Relaxed structures from a DFT study of S on O's site in Ga2O3 (R-3c)

They can include metastable forms and reference structures, such as a clean host or a free molecule. Learned potentials proposed many of the starting structures, and made any amorphous part.

A periodic cell (Ga76O113S, charge +5, atomic moments summing to 0.8 μB), relaxed in r2SCAN:
190
Lattice="7.4783 10.0743 4.4812 12.4638 -1.4392 -4.4812 -4.9855 11.5135 -4.4812" pbc="T T T"
Ga 7.477 10.081 -8.468
O 5.7 10.165 -7.858
O 8.288 8.504 -7.842
O 8.453 11.574 -7.846
Ga 10.078 11.689 -6.586
Ga 7.519 7.119 -6.523
Ga 4.872 11.501 -6.521
S 7.554 10.078 -5.713
O 9.204 4.456 -5.61
O 6.513 5.786 -5.602
O 11.459 5.761 -5.589
O 4.241 7.098 -5.6
O 9.186 7.124 -5.604
O 1.727 8.773 -5.598
O 6.696 8.815 -5.597
O 11.659 8.762 -5.596
O 4.01 10.075 -5.603
O 1.725 11.388 -5.61
O 11.668 11.397 -5.605
O 4.233 13.048 -5.598
O 9.185 13.016 -5.601
O 6.51 14.346 -5.596
O 11.47 14.386 -5.621
O 9.213 15.681 -5.596
O 6.664 11.31 -5.547
Ga 7.462 4.316 -4.775
Ga 12.468 4.332 -4.782
Ga -0.004 8.625 -4.786
Ga 2.487 12.954 -4.773
Ga 12.467 12.96 -4.769
Ga 9.957 17.264 -4.778
Ga 4.874 8.651 -4.68
Ga 7.519 13.013 -4.673
Ga 10.065 8.466 -4.619
Ga 12.442 1.525 -4.171
Ga 9.975 5.666 -4.174
Ga 4.984 5.773 -4.189
Ga -2.427 10.042 -4.168
Ga 2.432 10.097 -4.189
Ga 12.452 10.077 -4.186
Ga 4.987 14.378 -4.183
Ga 10.007 14.421 -4.182
Ga 12.395 18.662 -4.172
O 8.415 -0.028 -3.393
O 8.224 2.99 -3.36
O 13.235 3.032 -3.356
O 5.974 4.34 -3.361
O 10.958 4.26 -3.359
O 8.244 5.595 -3.365
O 13.213 5.613 -3.361
O 3.252 5.651 -3.364
O 0.743 7.336 -3.363
O 5.732 7.361 -3.373
O -1.507 8.607 -3.356
O 8.454 8.58 -3.367
O 13.409 8.632 -3.359
O 10.674 9.924 -3.416
O 0.708 9.96 -3.365
O 3.203 11.648 -3.359
O 8.289 11.637 -3.367
O 13.19 11.644 -3.358
O 5.992 12.939 -3.362
O 0.954 12.97 -3.36
O 10.967 12.979 -3.367
O 3.251 14.243 -3.357
O -1.74 14.347 -3.428
O 13.232 14.269 -3.362
O 5.75 15.938 -3.359
O 15.746 15.949 -3.389
O 10.752 15.982 -3.369
O 8.465 17.264 -3.364
O 13.476 17.283 -3.353
O 10.69 18.581 -3.359
O 10.715 1.268 -3.347
O 10.716 7.244 -3.299
O 3.431 8.672 -3.333
O 5.692 9.978 -3.336
O -1.793 11.669 -3.304
O 8.272 14.262 -3.335
Ga 7.474 10.065 -2.776
Ga 7.458 7.112 -2.554
Ga 10.039 11.544 -2.554
Ga 9.951 2.848 -2.523
Ga 4.991 2.903 -2.548
Ga 14.967 2.965 -2.547
Ga -2.464 7.158 -2.54
Ga 2.464 7.198 -2.538
Ga 12.49 7.166 -2.516
Ga -0.008 11.528 -2.531
Ga 14.928 11.514 -2.534
Ga 4.913 11.563 -2.547
Ga 2.501 15.814 -2.536
Ga 7.484 15.848 -2.533
Ga 12.475 15.833 -2.531
Ga 9.913 20.134 -2.534
Ga 4.976 0.018 -1.954
Ga 2.507 4.348 -1.955
Ga -0.009 8.64 -1.954
Ga 0.013 17.266 -1.955
Ga 7.484 4.298 -1.942
Ga 12.446 4.298 -1.94
Ga 9.987 8.567 -1.869
Ga 14.927 8.64 -1.948
Ga 4.915 8.651 -1.903
Ga 17.431 12.942 -1.949
Ga 2.467 12.957 -1.941
Ga 7.51 13.008 -1.895
Ga 12.468 12.97 -1.942
Ga 4.992 17.245 -1.947
Ga 9.975 17.271 -1.945
O 6.75 8.64 -1.257
O 9.087 10.155 -1.253
O 1.482 2.906 -1.153
O 6.598 11.431 -1.245
O 4.225 1.575 -1.13
O 6.495 2.878 -1.123
O -0.768 4.159 -1.118
O 4.238 4.202 -1.128
O 9.218 4.161 -1.118
O 1.732 5.896 -1.123
O 6.718 5.916 -1.125
O 11.71 5.868 -1.115
O 16.721 5.896 -1.12
O 3.996 7.206 -1.114
O 8.963 7.167 -1.094
O 13.969 7.191 -1.117
O 1.717 8.514 -1.125
O 11.703 8.502 -1.113
O 16.685 8.478 -1.149
O 4.212 10.236 -1.091
O 14.185 10.207 -1.117
O 1.474 11.521 -1.119
O 11.452 11.489 -1.134
O 16.457 11.512 -1.129
O 4.248 12.813 -1.12
O 9.239 12.814 -1.102
O 14.19 12.823 -1.12
O 1.732 14.52 -1.118
O 6.721 14.526 -1.107
O 11.72 14.539 -1.121
O 4.001 15.823 -1.113
O 8.992 15.838 -1.128
O 1.735 17.133 -1.132
O 6.72 17.138 -1.12
O 4.248 18.851 -1.144
O 6.46 20.18 -1.109
Ga 2.509 1.511 -0.374
Ga 9.984 5.72 -0.286
Ga 4.976 5.771 -0.301
Ga 2.453 10.078 -0.29
Ga 12.459 10.065 -0.293
Ga 17.377 10.066 -0.337
Ga 4.988 14.397 -0.292
Ga 9.985 14.421 -0.296
Ga 2.523 18.651 -0.344
Ga 7.472 10.078 -0.165
Ga 5.02 2.912 0.275
Ga 7.508 7.14 0.305
Ga 2.473 7.211 0.284
Ga 12.463 7.176 0.3
Ga 4.914 11.515 0.306
Ga 14.92 11.522 0.292
Ga 9.998 11.569 0.301
Ga 2.498 15.8 0.293
Ga 7.485 15.842 0.291
O 5.755 4.481 1.111
O 8.474 5.731 1.13
O 3.499 5.807 1.12
O 10.731 7.042 1.112
O 5.778 7.131 1.118
O 3.215 8.775 1.111
O 8.242 8.752 1.114
O 13.169 8.769 1.128
O 5.942 10.074 1.115
O 10.873 10.078 1.121
O 3.207 11.385 1.128
O 8.239 11.402 1.117
O 13.18 11.385 1.11
O 5.768 13.019 1.125
O 10.736 13.11 1.123
O 3.484 14.368 1.119
O 8.474 14.414 1.107
O 5.753 15.664 1.129
Ga 4.918 8.634 1.933
Ga 9.996 8.582 1.935
Ga 7.503 13.012 1.929
Ga 7.471 10.075 2.383
O 6.606 8.723 3.486
O 9.08 9.998 3.491
O 6.747 11.503 3.496

A periodic cell (Ga32O47S, charge +6), relaxed in HSE06:
80
Lattice="-4.9855 -8.6352 0 -9.971 0 0 -4.9855 -2.8784 -8.9624" pbc="T T T"
Ga -10.063 -8.42 -8.836
Ga -14.913 -8.606 -8.692
Ga -12.42 -4.343 -8.675
Ga -7.547 -4.303 -8.669
Ga -5.041 -2.967 -8.592
O -14.178 -4.533 -7.978
O -13.981 -10.058 -7.878
O -16.764 -8.74 -7.945
O -11.648 -8.741 -7.877
O -14.156 -7.07 -7.893
O -6.503 -5.716 -7.936
O -11.723 -2.702 -7.881
O -6.763 -2.732 -7.918
O -9.221 -7.061 -7.828
O -11.471 -5.734 -7.812
O -9.214 -4.423 -7.795
Ga -7.466 -7.108 -7.065
O -9.16 -10.793 -7.004
Ga -12.431 -7.197 -7.03
Ga -9.975 -2.857 -7.033
Ga -14.88 -5.752 -6.585
Ga -12.516 -10.071 -6.539
Ga -17.281 -9.915 -6.55
Ga -9.957 -5.722 -6.299
O -5.65 -3.917 -5.838
O -13.164 -8.483 -5.656
O -8.226 -8.533 -5.655
O -15.909 -7.126 -5.704
S -4.812 -2.654 -5.657
O -15.688 -10.175 -5.649
O -10.925 -7.183 -5.565
O -13.223 -5.799 -5.621
O -8.176 -5.832 -5.612
O -10.757 -4.143 -5.583
O -8.431 -2.852 -5.621
O -10.827 -10.173 -5.462
Ga -14.918 -8.572 -4.949
Ga -9.889 -8.535 -4.699
Ga -7.483 -4.247 -4.748
Ga -12.356 -4.449 -4.618
Ga -12.402 -7.236 -4.212
Ga -7.421 -7.127 -4.244
Ga -9.962 -2.847 -4.208
O -6.44 -8.573 -3.45
O -14.149 -7.3 -3.433
O -9.139 -7.293 -3.385
O -6.639 -5.589 -3.408
O -8.958 -4.276 -3.383
O -3.932 -4.308 -3.351
O -11.705 -2.959 -3.387
O -6.649 -3.022 -3.368
O -9.166 -1.27 -3.436
O -11.475 -8.623 -3.289
O -11.685 -5.665 -3.305
O -4.166 -1.249 -3.342
Ga -4.907 -5.767 -2.678
Ga -4.9 -2.84 -2.729
Ga -7.47 -1.483 -2.656
Ga -9.905 -5.736 -2.578
Ga -2.402 -1.337 -2.593
Ga -14.901 -8.601 -2.226
Ga -7.493 -4.302 -1.966
Ga -9.902 -8.591 -1.941
Ga -12.412 -4.325 -1.877
O -5.68 -4.314 -1.253
O -10.625 -7.041 -1.153
O -8.407 -5.735 -1.158
O -3.37 -2.762 -1.23
O -8.173 -2.674 -1.2
O -5.877 -1.491 -1.215
O -8.18 -8.786 -1.148
O -13.474 -5.768 -1.09
O -10.689 -4.447 -1.149
O -10.844 -1.333 -1.109
O -13.409 -8.624 -0.887
O -5.641 -7.175 -0.948
Ga -12.311 -7.144 -0.468
Ga -9.909 -2.912 -0.395
Ga -7.511 -7.185 -0.343
Ga -4.983 -2.811 -0.064

A periodic cell (Ga32O47S, charge +5, net moment 1 μB), relaxed in HSE06:
80
Lattice="-4.9855 -8.6352 0 -9.971 0 0 -4.9855 -2.8784 -8.9624" pbc="T T T"
Ga -14.909 -8.602 -8.692
Ga -9.91 -8.548 -8.663
Ga -12.404 -4.352 -8.657
Ga -7.516 -4.278 -8.669
Ga -4.949 -2.842 -8.551
O -13.973 -10.073 -7.888
O -8.943 -10.022 -7.891
O -16.667 -8.656 -7.928
O -11.652 -8.746 -7.897
O -14.141 -7.036 -7.888
O -6.469 -5.686 -7.903
O -14.153 -4.418 -7.891
O -6.706 -2.722 -7.907
O -9.182 -7.03 -7.798
O -11.45 -5.741 -7.795
O -9.192 -4.42 -7.8
O -11.725 -2.733 -7.847
Ga -12.412 -7.209 -7.036
Ga -7.432 -7.085 -7.037
Ga -9.984 -2.865 -7.028
Ga -12.532 -10.078 -6.557
Ga -17.333 -9.873 -6.634
Ga -14.871 -5.781 -6.558
Ga -9.951 -5.747 -6.298
S -4.903 -2.851 -5.75
O -15.729 -10.182 -5.674
O -13.176 -8.499 -5.668
O -15.912 -7.132 -5.672
O -10.769 -10.259 -5.56
O -8.232 -8.542 -5.625
O -10.922 -7.222 -5.568
O -13.209 -5.815 -5.622
O -8.188 -5.849 -5.574
O -10.75 -4.169 -5.572
O -5.746 -4.116 -5.618
O -8.438 -2.859 -5.621
Ga -14.936 -8.603 -4.946
Ga -9.887 -8.58 -4.679
Ga -7.54 -4.265 -4.681
Ga -12.359 -4.465 -4.613
Ga -12.415 -7.257 -4.206
Ga -7.431 -7.136 -4.206
Ga -9.983 -2.851 -4.216
O -6.469 -8.608 -3.452
O -14.169 -7.308 -3.448
O -9.157 -7.311 -3.353
O -8.988 -4.276 -3.355
O -3.957 -4.313 -3.365
O -11.719 -2.972 -3.394
O -9.194 -1.289 -3.445
O -4.186 -1.294 -3.354
O -11.46 -8.658 -3.334
O -11.685 -5.682 -3.318
O -6.669 -5.601 -3.343
O -6.713 -2.993 -3.322
Ga -4.953 -2.868 -2.73
Ga -4.922 -5.788 -2.588
Ga -9.926 -5.745 -2.555
Ga -7.518 -1.433 -2.569
Ga -2.437 -1.36 -2.586
Ga -14.932 -8.616 -2.23
Ga -9.932 -8.584 -1.909
Ga -12.412 -4.319 -1.884
Ga -7.48 -4.302 -1.911
O -10.687 -4.423 -1.155
O -5.661 -4.315 -1.218
O -3.337 -2.748 -1.22
O -5.866 -1.501 -1.194
O -8.187 -8.774 -1.146
O -13.31 -8.721 -1.061
O -5.663 -7.17 -1.058
O -10.689 -7.047 -1.126
O -13.455 -5.732 -1.145
O -8.433 -5.736 -1.139
O -8.189 -2.699 -1.131
O -10.845 -1.328 -1.08
Ga -7.48 -7.168 -0.364
Ga -12.414 -7.144 -0.402
Ga -9.931 -2.886 -0.368
Ga -4.958 -2.849 -0.064

A periodic cell (Ga32O47S, charge +4), relaxed in HSE06:
80
Lattice="-4.9855 -8.6352 0 -9.971 0 0 -4.9855 -2.8784 -8.9624" pbc="T T T"
Ga -14.945 -8.622 -8.689
Ga -7.473 -4.314 -8.684
Ga -9.984 -8.64 -8.617
Ga -12.466 -4.33 -8.628
O -9.201 -4.449 -7.951
O -16.703 -8.718 -7.929
O -14.23 -7.053 -7.877
O -9.145 -7.08 -7.921
O -6.467 -5.708 -7.851
O -6.787 -2.723 -7.868
O -8.978 -10.099 -7.785
O -13.988 -10.046 -7.849
O -11.705 -8.747 -7.817
O -11.48 -5.758 -7.822
O -11.735 -2.745 -7.788
O -14.163 -4.393 -7.739
Ga -12.515 -7.214 -7.069
Ga -9.939 -2.882 -7.11
Ga -5.107 -2.862 -7.141
Ga -7.4 -7.16 -7.04
Ga -17.354 -9.91 -6.578
Ga -9.774 -5.799 -6.632
Ga -12.473 -10.043 -6.433
Ga -14.968 -5.715 -6.42
O -8.151 -5.894 -5.654
O -10.437 -4.22 -5.689
O -15.739 -10.237 -5.623
O -10.666 -10.134 -5.634
O -13.24 -8.553 -5.562
O -8.223 -8.503 -5.633
O -15.925 -7.193 -5.625
O -10.934 -7.031 -5.588
O -13.288 -6.074 -5.615
O -5.667 -4.063 -5.59
O -8.389 -2.865 -5.633
Ga -11.808 -5.186 -5.089
Ga -15.022 -8.653 -4.794
Ga -9.944 -8.513 -4.791
Ga -7.47 -4.34 -4.81
S -12.898 -3.334 -4.494
Ga -9.815 -2.848 -4.278
Ga -7.473 -7.172 -4.204
Ga -12.617 -7.396 -4.079
Ga -5.326 -2.623 -4.134
O -3.991 -3.962 -3.494
O -11.792 -2.855 -3.461
O -11.51 -8.678 -3.354
O -6.538 -8.606 -3.36
O -9.219 -7.299 -3.389
O -6.719 -5.585 -3.396
O -9.034 -4.323 -3.381
O -9.272 -1.294 -3.358
O -4.279 -1.247 -3.363
O -14.297 -7.318 -3.315
O -11.768 -5.697 -3.29
O -6.889 -2.974 -3.324
Ga -9.96 -5.77 -2.53
Ga -7.575 -1.415 -2.45
Ga -2.572 -1.289 -2.455
Ga -5.125 -5.853 -2.428
Ga -15.014 -8.651 -1.932
Ga -10.031 -8.618 -1.94
Ga -7.538 -4.293 -1.935
Ga -12.465 -4.388 -1.77
O -10.729 -4.428 -1.161
O -5.753 -4.442 -1.181
O -3.251 -2.768 -1.19
O -13.276 -8.764 -1.104
O -8.292 -8.742 -1.115
O -10.754 -7.064 -1.121
O -5.778 -7.085 -1.058
O -13.514 -5.786 -1.15
O -8.476 -5.749 -1.134
O -8.27 -2.734 -1.078
O -10.988 -1.441 -1.116
O -6.011 -1.425 -1.115
Ga -12.481 -7.229 -0.35
Ga -5.003 -2.864 -0.399
Ga -7.529 -7.183 -0.297
Ga -9.985 -2.88 -0.291

A periodic cell (Ga32O47S, charge +3, net moment 1 μB), relaxed in HSE06:
80
Lattice="-4.9855 -8.6352 0 -9.971 0 0 -4.9855 -2.8784 -8.9624" pbc="T T T"
Ga -14.949 -8.632 -8.704
Ga -9.975 -8.639 -8.656
Ga -7.481 -4.318 -8.675
Ga -12.479 -4.326 -8.635
O -13.976 -10.052 -7.864
O -16.692 -8.708 -7.917
O -14.229 -7.057 -7.899
O -9.164 -7.075 -7.893
O -6.462 -5.713 -7.86
O -9.203 -4.462 -7.913
O -6.772 -2.737 -7.861
O -8.973 -10.093 -7.779
O -11.692 -8.776 -7.813
O -11.5 -5.748 -7.789
O -11.712 -2.737 -7.806
O -14.155 -4.374 -7.712
Ga -12.5 -7.235 -7.07
Ga -9.922 -2.885 -7.112
Ga -5.101 -2.851 -7.102
Ga -7.42 -7.152 -7.041
Ga -17.332 -9.905 -6.575
Ga -9.829 -5.836 -6.559
Ga -12.441 -10.064 -6.414
Ga -14.973 -5.725 -6.444
O -15.661 -10.206 -5.654
O -10.462 -4.242 -5.658
O -10.647 -10.227 -5.582
O -13.222 -8.561 -5.582
O -8.218 -8.501 -5.621
O -15.925 -7.191 -5.629
O -10.95 -7.126 -5.585
O -13.29 -6.081 -5.637
O -8.161 -5.896 -5.643
O -5.656 -4.123 -5.558
O -8.383 -2.886 -5.635
Ga -11.983 -4.997 -5.093
Ga -14.989 -8.623 -4.784
Ga -9.953 -8.594 -4.782
Ga -7.455 -4.346 -4.792
S -12.84 -3.003 -4.795
Ga -9.805 -2.84 -4.286
Ga -7.491 -7.18 -4.198
Ga -12.549 -7.37 -4.129
Ga -5.179 -2.817 -4.019
O -11.84 -2.764 -3.572
O -6.531 -8.601 -3.361
O -9.237 -7.307 -3.383
O -11.767 -5.66 -3.367
O -6.757 -5.602 -3.373
O -9.033 -4.307 -3.377
O -9.256 -1.3 -3.358
O -11.507 -8.68 -3.345
O -14.254 -7.332 -3.34
O -6.852 -2.991 -3.314
O -4.282 -1.264 -3.318
O -4.115 -4.225 -3.21
Ga -9.984 -5.749 -2.554
Ga -5.071 -5.783 -2.514
Ga -7.553 -1.424 -2.468
Ga -2.567 -1.274 -2.431
Ga -14.995 -8.622 -1.939
Ga -10.031 -8.611 -1.934
Ga -12.569 -4.369 -1.896
Ga -7.529 -4.298 -1.921
O -10.799 -4.415 -1.227
O -3.241 -2.73 -1.155
O -13.266 -8.77 -1.1
O -8.292 -8.724 -1.099
O -5.776 -7.061 -1.1
O -10.766 -7.049 -1.137
O -13.5 -5.798 -1.112
O -8.497 -5.741 -1.133
O -5.789 -4.439 -1.096
O -8.281 -2.732 -1.08
O -10.978 -1.424 -1.125
O -6.01 -1.426 -1.099
Ga -4.999 -2.863 -0.359
Ga -12.486 -7.221 -0.347
Ga -7.512 -7.168 -0.298
Ga -10.017 -2.906 -0.338

A periodic cell (Ga32O47S, charge +2), relaxed in HSE06:
80
Lattice="-4.9855 -8.6352 0 -9.971 0 0 -4.9855 -2.8784 -8.9624" pbc="T T T"
Ga -12.533 -4.469 -8.761
Ga -10.056 -8.585 -8.708
Ga -7.53 -4.317 -8.718
Ga -14.969 -8.656 -8.636
O -9.085 -10.024 -8.033
O -9.239 -7.042 -7.857
O -6.522 -5.713 -7.865
O -14.265 -4.493 -7.918
O -6.794 -2.744 -7.889
O -14.02 -10.106 -7.824
O -11.751 -8.775 -7.847
O -16.739 -8.735 -7.821
O -14.226 -7.086 -7.823
O -11.505 -5.795 -7.84
O -9.238 -4.442 -7.845
O -11.872 -3.051 -7.546
Ga -5.067 -2.829 -7.219
Ga -12.483 -7.213 -7.007
Ga -7.516 -7.049 -7.048
Ga -9.846 -2.927 -6.899
Ga -12.436 -10.061 -6.427
Ga -14.932 -5.757 -6.423
Ga -9.972 -5.793 -6.42
S -12.906 -2.961 -6.252
Ga -17.134 -9.568 -6.199
O -15.527 -10.155 -5.567
O -10.646 -10.248 -5.644
O -13.164 -8.522 -5.571
O -8.286 -8.336 -5.558
O -15.927 -7.207 -5.61
O -10.935 -7.218 -5.581
O -13.195 -5.929 -5.586
O -8.214 -5.85 -5.612
O -5.674 -4.15 -5.618
O -8.386 -2.864 -5.565
O -10.587 -4.24 -5.509
Ga -9.984 -8.662 -4.753
Ga -7.449 -4.326 -4.796
Ga -14.866 -8.566 -4.707
Ga -12.306 -4.495 -4.648
Ga -12.427 -7.253 -4.178
Ga -7.492 -7.159 -4.142
Ga -9.91 -2.879 -4.095
Ga -5.102 -2.908 -4.119
O -4.183 -1.383 -3.486
O -6.509 -8.642 -3.406
O -6.706 -5.602 -3.384
O -3.98 -4.292 -3.439
O -11.677 -3.028 -3.353
O -11.452 -8.675 -3.339
O -14.164 -7.324 -3.338
O -9.233 -7.333 -3.301
O -11.695 -5.698 -3.298
O -8.973 -4.34 -3.326
O -6.766 -3.005 -3.341
O -9.206 -1.294 -3.317
Ga -4.976 -5.745 -2.568
Ga -2.502 -1.435 -2.564
Ga -9.96 -5.757 -2.501
Ga -7.491 -1.436 -2.528
Ga -14.984 -8.637 -1.919
Ga -10.019 -8.601 -1.892
Ga -12.472 -4.274 -1.911
Ga -7.505 -4.346 -1.942
O -8.278 -8.779 -1.155
O -5.806 -7.062 -1.189
O -13.49 -5.687 -1.184
O -13.228 -8.782 -1.095
O -8.501 -5.778 -1.104
O -10.757 -4.473 -1.1
O -5.769 -4.435 -1.142
O -8.282 -2.788 -1.144
O -3.291 -2.735 -1.14
O -10.992 -1.442 -1.146
O -5.989 -1.443 -1.104
O -10.82 -7.111 -0.997
Ga -12.616 -7.127 -0.352
Ga -7.514 -7.212 -0.324
Ga -10.027 -2.898 -0.307
Ga -5.009 -2.878 -0.289

A periodic cell (Ga32O47S, charge +1, net moment 1 μB), relaxed in HSE06:
80
Lattice="-4.9855 -8.6352 0 -9.971 0 0 -4.9855 -2.8784 -8.9624" pbc="T T T"
Ga -14.931 -8.615 -8.669
Ga -9.998 -8.6 -8.684
Ga -12.474 -4.324 -8.666
Ga -7.51 -4.317 -8.706
O -9.003 -10.017 -7.918
O -16.691 -8.655 -7.893
O -9.224 -7.035 -7.855
O -14.223 -4.427 -7.852
O -9.221 -4.438 -7.852
O -6.782 -2.737 -7.883
O -13.985 -10.068 -7.85
O -11.72 -8.758 -7.846
O -14.202 -7.048 -7.828
O -11.496 -5.745 -7.828
O -6.494 -5.704 -7.85
O -11.702 -2.75 -7.831
Ga -5.08 -2.812 -7.165
Ga -12.465 -7.197 -7.013
Ga -7.49 -7.072 -7.028
Ga -9.946 -2.889 -7.007
Ga -17.241 -9.763 -6.501
Ga -12.488 -10.064 -6.425
Ga -9.972 -5.777 -6.436
Ga -14.94 -5.733 -6.402
S -13.232 -2.907 -5.738
O -15.616 -10.156 -5.623
O -10.739 -10.226 -5.622
O -13.209 -8.519 -5.588
O -8.234 -8.42 -5.619
O -15.93 -7.181 -5.606
O -10.942 -7.216 -5.595
O -13.206 -5.947 -5.574
O -8.24 -5.878 -5.608
O -10.651 -4.231 -5.557
O -5.769 -4.183 -5.58
O -8.451 -2.879 -5.597
Ga -9.96 -8.666 -4.801
Ga -14.936 -8.605 -4.757
Ga -7.511 -4.338 -4.782
Ga -12.289 -4.559 -4.626
Ga -12.456 -7.3 -4.177
Ga -7.477 -7.195 -4.178
Ga -9.942 -2.874 -4.165
Ga -5.114 -2.949 -4.094
O -11.462 -8.691 -3.352
O -6.506 -8.654 -3.384
O -9.215 -7.356 -3.353
O -6.727 -5.632 -3.355
O -4.208 -1.385 -3.444
O -14.193 -7.346 -3.348
O -11.697 -5.738 -3.293
O -8.992 -4.34 -3.347
O -4.004 -4.339 -3.347
O -11.661 -3.054 -3.314
O -6.787 -3.018 -3.327
O -9.216 -1.311 -3.344
Ga -2.489 -1.462 -2.561
Ga -9.946 -5.783 -2.515
Ga -4.991 -5.775 -2.538
Ga -7.505 -1.443 -2.504
Ga -14.978 -8.643 -1.946
Ga -9.987 -8.632 -1.938
Ga -12.467 -4.305 -1.877
Ga -7.494 -4.324 -1.931
O -8.25 -8.777 -1.156
O -13.234 -8.777 -1.117
O -10.743 -7.08 -1.093
O -5.765 -7.073 -1.141
O -8.468 -5.764 -1.118
O -13.457 -5.745 -1.136
O -10.721 -4.452 -1.11
O -5.756 -4.441 -1.119
O -8.244 -2.755 -1.101
O -3.269 -2.743 -1.125
O -10.966 -1.439 -1.125
O -5.969 -1.442 -1.126
Ga -12.504 -7.195 -0.341
Ga -7.494 -7.203 -0.318
Ga -9.981 -2.873 -0.295
Ga -5.005 -2.871 -0.292

A periodic cell (Ga32O47S), relaxed in HSE06:
80
Lattice="-4.9855 -8.6352 0 -9.971 0 0 -4.9855 -2.8784 -8.9624" pbc="T T T"
Ga -14.934 -8.62 -8.676
Ga -9.98 -8.61 -8.678
Ga -12.466 -4.303 -8.652
Ga -7.496 -4.313 -8.695
O -13.972 -10.063 -7.85
O -8.995 -10.03 -7.918
O -11.713 -8.753 -7.855
O -16.682 -8.677 -7.878
O -9.22 -7.041 -7.852
O -6.501 -5.728 -7.86
O -14.227 -4.457 -7.889
O -9.214 -4.44 -7.851
O -11.659 -2.713 -7.906
O -6.754 -2.74 -7.87
O -14.2 -7.06 -7.837
O -11.495 -5.74 -7.824
Ga -5.046 -2.843 -7.127
Ga -12.466 -7.199 -7.017
Ga -7.483 -7.108 -7.021
Ga -9.953 -2.883 -7.025
Ga -17.296 -9.859 -6.53
Ga -12.482 -10.065 -6.422
Ga -9.964 -5.777 -6.435
Ga -14.949 -5.736 -6.417
O -15.636 -10.173 -5.631
O -10.773 -10.185 -5.61
O -13.223 -8.519 -5.597
O -8.234 -8.437 -5.623
O -15.931 -7.186 -5.605
O -10.945 -7.209 -5.6
O -13.217 -5.961 -5.584
O -8.236 -5.88 -5.609
O -10.651 -4.226 -5.575
O -5.789 -4.213 -5.595
S -13.349 -2.879 -5.601
O -8.454 -2.88 -5.603
Ga -9.964 -8.659 -4.79
Ga -14.95 -8.619 -4.772
Ga -7.497 -4.33 -4.785
Ga -12.311 -4.537 -4.679
Ga -12.47 -7.286 -4.184
Ga -7.481 -7.195 -4.188
Ga -9.953 -2.875 -4.18
Ga -5.046 -2.915 -4.077
O -6.509 -8.653 -3.384
O -14.204 -7.349 -3.353
O -9.213 -7.329 -3.368
O -8.987 -4.33 -3.356
O -9.216 -1.315 -3.354
O -11.487 -8.666 -3.347
O -11.698 -5.714 -3.327
O -6.729 -5.637 -3.35
O -4.01 -4.364 -3.289
O -11.657 -3.041 -3.299
O -6.753 -3.016 -3.336
O -4.257 -1.297 -3.316
Ga -2.495 -1.455 -2.553
Ga -9.95 -5.773 -2.529
Ga -4.995 -5.783 -2.528
Ga -7.496 -1.446 -2.51
Ga -14.974 -8.648 -1.954
Ga -9.972 -8.642 -1.938
Ga -12.475 -4.31 -1.9
Ga -7.483 -4.324 -1.939
O -13.236 -8.778 -1.127
O -8.236 -8.76 -1.125
O -10.726 -7.066 -1.127
O -5.757 -7.075 -1.141
O -13.44 -5.758 -1.121
O -8.46 -5.759 -1.121
O -10.723 -4.453 -1.117
O -5.755 -4.444 -1.103
O -8.237 -2.76 -1.119
O -3.266 -2.742 -1.117
O -10.964 -1.437 -1.128
O -5.979 -1.444 -1.113
Ga -12.476 -7.207 -0.346
Ga -7.483 -7.194 -0.305
Ga -9.972 -2.874 -0.305
Ga -5.003 -2.869 -0.291

A periodic cell (Ga32O47S, charge +6), relaxed in DD-RSH-CAM:
80
Lattice="-4.9855 -8.6352 0 -9.971 0 0 -4.9855 -2.8784 -8.9624" pbc="T T T"
Ga -10.071 -8.414 -8.851
Ga -14.909 -8.606 -8.7
Ga -12.428 -4.339 -8.681
Ga -7.551 -4.296 -8.673
Ga -5.046 -2.971 -8.588
O -14.185 -4.546 -7.99
O -13.98 -10.055 -7.875
O -16.76 -8.738 -7.944
O -11.652 -8.729 -7.879
O -14.157 -7.072 -7.89
O -6.513 -5.714 -7.934
O -11.721 -2.703 -7.871
O -6.769 -2.728 -7.93
O -9.225 -7.055 -7.838
O -11.475 -5.73 -7.816
O -9.218 -4.419 -7.799
Ga -7.47 -7.105 -7.064
O -9.165 -10.824 -6.994
Ga -12.431 -7.193 -7.025
Ga -9.973 -2.856 -7.026
Ga -17.267 -9.909 -6.554
Ga -14.879 -5.758 -6.596
Ga -12.519 -10.066 -6.546
Ga -9.958 -5.725 -6.307
O -5.656 -3.907 -5.848
O -13.167 -8.48 -5.657
O -8.225 -8.537 -5.657
O -15.909 -7.13 -5.705
S -4.829 -2.654 -5.668
O -15.68 -10.172 -5.648
O -10.924 -7.184 -5.565
O -13.224 -5.798 -5.619
O -8.179 -5.836 -5.613
O -10.747 -4.149 -5.576
O -8.429 -2.85 -5.619
O -10.824 -10.17 -5.483
Ga -14.916 -8.57 -4.94
Ga -9.887 -8.535 -4.695
Ga -7.493 -4.251 -4.742
Ga -12.344 -4.458 -4.609
Ga -12.399 -7.244 -4.218
Ga -7.418 -7.125 -4.249
Ga -9.961 -2.845 -4.211
O -6.437 -8.571 -3.445
O -14.144 -7.302 -3.427
O -9.139 -7.294 -3.39
O -6.634 -5.592 -3.412
O -8.953 -4.277 -3.382
O -11.7 -2.956 -3.383
O -6.644 -3.028 -3.363
O -9.163 -1.272 -3.427
O -11.476 -8.629 -3.295
O -11.68 -5.669 -3.307
O -3.918 -4.312 -3.335
O -4.169 -1.245 -3.327
Ga -4.902 -5.765 -2.681
Ga -4.893 -2.844 -2.73
Ga -7.464 -1.494 -2.656
Ga -9.902 -5.74 -2.573
Ga -2.404 -1.331 -2.586
Ga -14.897 -8.599 -2.225
Ga -7.49 -4.301 -1.97
Ga -9.902 -8.595 -1.946
Ga -12.416 -4.323 -1.876
O -5.68 -4.31 -1.252
O -10.629 -7.044 -1.155
O -8.407 -5.738 -1.161
O -3.377 -2.759 -1.229
O -8.176 -2.677 -1.205
O -5.878 -1.49 -1.213
O -8.184 -8.78 -1.149
O -13.47 -5.766 -1.089
O -10.69 -4.446 -1.149
O -10.839 -1.325 -1.105
O -13.418 -8.615 -0.872
O -5.643 -7.175 -0.946
Ga -12.314 -7.14 -0.46
Ga -9.909 -2.912 -0.393
Ga -7.507 -7.188 -0.337
Ga -4.987 -2.802 -0.062
